Relaxed structures: Cd2HgZnTe4

In Cd2HgZnTe4, a fraction x of the Zn atoms was replaced by Mg. Every composition used one cell of 16 atoms with 2 of these sites, and the atoms and the lattice relaxed.

Cd2HgZnTe4 (P1), relaxed in HSE06 (VASP):
16
Lattice="1.3041 2.2812 7.4566 0.0001 9.121 0.0011 -7.917 -4.5606 0.0015" pbc="T T T"
Cd -0.032 -0.001 0.054
Cd -0.032 4.56 0.055
Te -3.857 2.28 2.811
Te -3.857 6.841 2.812
Te -0.117 4.562 2.89
Te -0.117 9.123 2.89
Cd -5.295 0 3.72
Zn -1.334 2.282 3.715
Cd -5.295 4.56 3.721
Zn -1.334 6.843 3.716
Te -1.321 2.281 6.383
Te -1.321 6.841 6.383
Te -5.294 0 6.556
Te -5.294 4.561 6.557
Hg -2.613 4.561 7.433
Hg -2.613 9.121 7.433

Cd2HgZnTe4 (P1), relaxed in PBEsol (VASP):
16
Lattice="1.2902 2.2574 7.3802 0.0003 9.0272 0.0007 -7.8365 -4.5138 0.0025" pbc="T T T"
Cd -0.033 -0.001 0.057
Cd -0.033 4.513 0.057
Te -3.815 2.257 2.791
Te -3.815 6.77 2.792
Te -0.122 4.513 2.863
Te -0.122 9.027 2.863
Cd -5.246 0 3.683
Zn -1.319 2.257 3.671
Cd -5.246 4.514 3.684
Zn -1.319 6.77 3.671
Te -1.302 2.258 6.304
Te -1.302 6.772 6.304
Te -5.244 0 6.491
Te -5.243 4.513 6.491
Hg -2.581 4.515 7.361
Hg -2.58 9.029 7.361

Cd2HgZnTe4 (P1), relaxed in r2SCAN (VASP):
16
Lattice="1.3 2.2766 7.4487 0.0001 9.1063 0 -7.9101 -4.5532 0.0052" pbc="T T T"
Cd -0.032 -0.002 0.058
Cd -0.032 4.551 0.058
Te -3.85 2.276 2.818
Te -3.85 6.83 2.818
Te -0.129 4.557 2.89
Te -0.129 9.111 2.89
Cd -5.298 -0.001 3.719
Zn -1.337 2.283 3.708
Cd -5.298 4.553 3.719
Zn -1.337 6.836 3.708
Te -1.315 2.274 6.36
Te -1.315 6.827 6.36
Te -5.293 -0.002 6.554
Te -5.293 4.551 6.554
Hg -2.604 4.55 7.429
Hg -2.604 9.103 7.429

Cd2HgZnTe4 (P1), relaxed in vdW-DF3-opt1 (Quantum ESPRESSO):
16
Lattice="1.2954 2.2676 7.4195 0.0005 9.0677 0.0007 -7.8762 -4.5343 0.0039" pbc="T T T"
Cd -0.034 0 0.057
Cd -0.034 4.534 0.057
Te -3.833 2.266 2.815
Te -3.832 6.8 2.816
Te -0.125 4.534 2.875
Te -0.125 9.068 2.876
Cd -5.277 -0.001 3.703
Zn -1.323 2.268 3.689
Cd -5.277 4.533 3.703
Zn -1.322 6.802 3.69
Te -1.306 2.268 6.331
Te -1.306 6.801 6.331
Te -5.275 0 6.525
Te -5.275 4.534 6.525
Hg -2.594 4.535 7.406
Hg -2.594 9.069 7.407

Cd4Hg2MgZnTe8 (P1), relaxed in PBEsol (VASP):
16
Lattice="1.3109 2.2804 7.4254 -0.0001 9.1269 -0.0016 -7.878 -4.5633 -0.0112" pbc="T T T"
Cd -0.024 0.013 0.022
Hg -3.905 2.262 0.006
Cd -0.007 4.55 0.052
Te -3.835 2.281 2.826
Te -3.922 6.845 2.764
Te -0.074 9.217 2.835
Te -0.073 4.474 2.855
Cd -5.26 0 3.683
Zn -1.32 2.28 3.698
Cd -5.263 4.563 3.705
Mg -1.305 6.848 3.682
Te -1.304 2.285 6.346
Te -5.264 0.001 6.485
Te -5.262 4.56 6.528
Te -1.3 6.838 6.455
Hg -2.605 0.017 7.376

Cd4Hg2MgZnTe8 (P1), relaxed in r2SCAN (VASP):
16
Lattice="1.3197 2.298 7.4918 -0.0004 9.1979 -0.0017 -7.9489 -4.5987 -0.0081" pbc="T T T"
Cd -0.024 0.013 0.029
Hg -3.939 2.28 0.01
Cd -0.01 4.584 0.053
Te -3.946 6.897 2.79
Te -3.865 2.3 2.853
Te -0.083 4.521 2.883
Te -0.086 9.28 2.869
Cd -5.31 -0.002 3.715
Zn -1.331 2.302 3.736
Cd -5.314 4.601 3.739
Mg -1.324 6.901 3.718
Te -1.316 2.302 6.401
Te -5.313 -0.001 6.546
Te -1.314 6.89 6.499
Te -5.311 4.595 6.589
Hg -2.629 0.014 7.44

Cd4Hg2MgZnTe8 (P1), relaxed in vdW-DF3-opt1 (Quantum ESPRESSO):
16
Lattice="1.3153 2.2902 7.4604 0.0001 9.1648 -0.0013 -7.9149 -4.5825 -0.0095" pbc="T T T"
Cd -0.024 0.014 0.025
Hg -3.922 2.272 0.011
Cd -0.009 4.569 0.053
Te -3.851 2.291 2.847
Te -3.932 6.872 2.788
Te -0.081 4.5 2.869
Te -0.081 9.248 2.852
Cd -5.29 0 3.699
Zn -1.323 2.289 3.715
Cd -5.293 4.582 3.724
Mg -1.311 6.876 3.698
Te -1.305 2.295 6.37
Te -5.292 0.001 6.517
Te -1.303 6.866 6.47
Te -5.291 4.579 6.56
Hg -2.616 0.016 7.415

Cd2HgMgTe4 (P1), relaxed in HSE06 (VASP):
16
Lattice="1.3311 2.3163 7.5419 0.001 9.2602 0.0014 -8.0029 -4.631 -0.012" pbc="T T T"
Cd -0.003 4.631 0.021
Cd -0.003 9.261 0.022
Te -3.973 2.315 2.83
Te -3.973 6.945 2.83
Te -0.037 4.631 2.862
Te -0.036 9.261 2.863
Cd -5.34 -0.001 3.751
Mg -1.332 2.315 3.757
Cd -5.34 4.629 3.752
Mg -1.331 6.946 3.758
Te -5.341 0.001 6.597
Te -1.33 2.316 6.557
Te -5.341 4.631 6.598
Te -1.329 6.946 6.558
Hg -2.66 4.631 7.528
Hg -2.66 9.261 7.529

Cd2HgMgTe4 (P1), relaxed in PBEsol (VASP):
16
Lattice="1.3203 2.2979 7.4805 0.0002 9.1892 0.0007 -7.9405 -4.5948 -0.0113" pbc="T T T"
Cd 0 4.595 0.014
Cd 0 9.19 0.014
Te -3.958 2.297 2.813
Te -0.023 4.594 2.826
Te -3.958 6.891 2.813
Te -0.023 9.189 2.826
Cd -5.301 -0.001 3.724
Mg -1.32 2.297 3.723
Cd -5.301 4.594 3.725
Mg -1.32 6.892 3.724
Te -5.303 0.001 6.54
Te -1.316 2.299 6.515
Te -5.303 4.595 6.54
Te -1.316 6.893 6.515
Hg -2.643 4.596 7.472
Hg -2.643 9.191 7.472

Cd2HgMgTe4 (P1), relaxed in r2SCAN (VASP):
16
Lattice="1.331 2.3159 7.541 0 9.263 0.0002 -8.0033 -4.6315 -0.0114" pbc="T T T"
Cd -0.002 4.632 0.021
Cd -0.002 9.263 0.021
Te -3.976 2.316 2.837
Te -3.976 6.947 2.837
Te -0.039 4.631 2.86
Te -0.039 9.262 2.861
Cd -5.344 0 3.75
Mg -1.331 2.315 3.753
Cd -5.344 4.632 3.75
Mg -1.331 6.946 3.753
Te -5.346 0 6.595
Te -1.325 2.316 6.551
Te -5.346 4.632 6.595
Te -1.325 6.948 6.551
Hg -2.66 4.632 7.53
Hg -2.66 9.264 7.53

Cd2HgMgTe4 (P1), relaxed in vdW-DF3-opt1 (Quantum ESPRESSO):
16
Lattice="1.326 2.3079 7.5104 0.0001 9.2299 0.0005 -7.9729 -4.6151 -0.0116" pbc="T T T"
Cd -0.001 4.615 0.018
Cd -0.001 9.23 0.018
Te -3.965 2.308 2.833
Te -0.034 4.615 2.844
Te -3.965 6.922 2.834
Te -0.034 9.23 2.844
Cd -5.326 0 3.737
Mg -1.323 2.308 3.734
Cd -5.326 4.615 3.737
Mg -1.323 6.923 3.734
Te -1.316 2.308 6.524
Te -1.316 6.923 6.524
Te -5.329 0 6.567
Te -5.329 4.615 6.568
Hg -2.65 4.616 7.503
Hg -2.65 9.231 7.504
